Magnetic moments of KFeBO3 (P212121)

The starting structure is that of RbMgBO3 (P213), with Mg replaced by Fe, and Rb replaced by K.

VASP relaxed the atoms and the lattice in PBE+U, with PBE PAW potentials (B, O, K_sv, Fe_pv), a 520 eV cutoff, Gaussian smearing of 0.05 eV, U = 5.3 eV on Fe d and 3×3×3 k-points along the computed cell's own vectors. r2SCAN was run once at that geometry, with no U, from the same starting spins. The spins are collinear and spin–orbit coupling is left out, so no moment has an orbital part. An atom's moment is the part within a sphere round it, so the atoms' moments needn't add up to the cell's. In a test, such moments on V to Ni lay typically 0.2 to 0.4 μB from measured ordered moments. In a test, a search of spin orders like the one below ended with antiparallel spins for three in four known antiferromagnets, and with parallel ones for seven in eight ferromagnets.

Computing times, on virtual CPUs of a shared Intel Xeon server
Method | k-points | Work | Runs | Total CPU time
PBE+U (VASP) | 3×3×3 | 1 cell of 24 atoms, relaxed | 6 | 84 min
r2SCAN (VASP) | 3×3×3 | 1 cell of 24 atoms, fixed geometry | 1 | 61 min
A total includes any relaxation, mostly from another method's geometry, and further runs for band edges, spin states, other properties or references, whose cells and meshes can differ.

The relaxed crystal lies within 0.1 Å of the higher symmetry P213. In a test of crystals so near a higher symmetry, about one in twenty had stopped over 1 meV per atom short of its minimum. The PBE+U formation energy is against the pure elements, each relaxed by the same method but with no U on Fe. It includes the fitted corrections of Wang et al. (2021) that the Materials Project uses: −0.687 eV for each O and −2.256 eV for each Fe. In a test on known compounds, such values lay typically 0.05 eV per atom from measured enthalpies, and over 0.18 in one case of ten. It doesn't show whether the crystal is stable against other compounds.

Net spin moment of the 24-atom cell: PBE+U gives 0.00 μB, r2SCAN gives 0.00 μB
Formation energy: PBE+U gives −2.253 eV/atom
Volume: PBE+U gives 14.48 Å³ per atom

In PBE+U the state given has antiparallel spins that cancel, and a gap at the computed k-points. Its spins started with sizes of 5 μB on Fe. The crystal was first relaxed from a start with parallel spins, and two other patterns of signs were then tried at that geometry. The lower lay 25 meV per atom of Fe below the first state, so it was relaxed in its turn and is the one given. The first had parallel spins, with a net moment of 16.00 μB for this cell. An order that wasn't tried may lie lower. The relaxation kept the symmetry of the atoms and their starting spins. Any distortions of under 0.02 Å were then averaged out. The crystal started in the space group P213 and ended in P212121. That change may belong to this one state at 0 K, and need not be seen in a sample.

The crystal is orthorhombic (P212121). Its 24-atom cell in extended XYZ format, in Å:
24
Lattice="7.0509 0 0 0 7.0285 0 0 0 7.0112" pbc="T T T"
B 1.182 2.332 4.671
B 2.344 4.697 1.166
B 5.869 5.846 5.846
B 4.707 1.183 2.34
O 0.135 2.233 5.578
O 1.443 3.645 1.258
O 5.762 4.933 6.882
O 3.661 1.282 1.433
O 4.968 6.898 5.753
O 2.237 5.61 0.129
O 6.916 5.747 4.938
O 5.608 0.13 2.247
O 1.289 1.419 3.635
O 3.39 4.796 2.073
O 2.083 3.384 4.764
O 4.814 2.096 3.376
K 4.432 2.612 6.104
K 0.907 0.903 0.907
K 6.144 4.417 2.598
K 2.619 6.126 4.413
Fe 0.712 4.221 6.295
Fe 4.237 6.322 0.716
Fe 6.339 0.707 4.222
Fe 2.814 2.807 2.79

Spin moments in μB, in the same order of atoms:
PBE+U: 0.00 0.00 0.00 0.00 0.00 0.00 0.04 0.00 0.00 0.04 0.00 0.00 −0.04 0.00 0.00 −0.04 0.00 0.00 0.00 0.00 3.73 3.73 −3.73 −3.73
r2SCAN: 0.00 0.00 0.00 0.00 0.00 0.01 0.06 0.00 0.01 0.06 0.00 −0.01 −0.06 0.00 −0.01 −0.06 0.00 0.00 0.00 0.00 3.61 3.61 −3.61 −3.61